Relaxed structures: TaMo6

A uniaxial stress strained TaMo6 along [010]. Positive strain is tensile. Indices refer to the conventional cell of the ordered crystal (Fmmm). On the cubic axes of the simpler crystal in which Mo and Ta aren't told apart, [010] is of the type <110>. The atoms and the rest of the lattice relaxed, so that the only stress is the imposed one.

TaMo6 (Fmmm), +1% uniaxial strain along [010], relaxed in PBE (VASP):
{"group": "Fmmm", "cell": {"a": 3.175, "b": 4.558, "c": 31.298}, "sites": [["Mo", "8i", 0, 0, 0.1439], ["Mo", "8i", 0, 0, 0.2855], ["Mo", "8i", 0, 0, 0.4264], ["Ta", "4a", 0, 0, 0]]}

TaMo6 (Fmmm), +2% uniaxial strain along [010], relaxed in PBE (VASP):
{"group": "Fmmm", "cell": {"a": 3.17, "b": 4.603, "c": 31.166}, "sites": [["Mo", "8i", 0, 0, 0.1438], ["Mo", "8i", 0, 0, 0.2855], ["Mo", "8i", 0, 0, 0.4264], ["Ta", "4a", 0, 0, 0]]}

TaMo6 (Fmmm), +3% uniaxial strain along [010], relaxed in PBE (VASP):
{"group": "Fmmm", "cell": {"a": 3.165, "b": 4.648, "c": 31.039}, "sites": [["Mo", "8i", 0, 0, 0.1438], ["Mo", "8i", 0, 0, 0.2855], ["Mo", "8i", 0, 0, 0.4264], ["Ta", "4a", 0, 0, 0]]}

TaMo6 (Fmmm), +3% uniaxial strain along [010], other dimensions held, relaxed in PBE (VASP):
{"group": "Fmmm", "cell": {"a": 3.181, "b": 4.648, "c": 31.43}, "sites": [["Mo", "8i", 0, 0, 0.1439], ["Mo", "8i", 0, 0, 0.2855], ["Mo", "8i", 0, 0, 0.4264], ["Ta", "4a", 0, 0, 0]]}
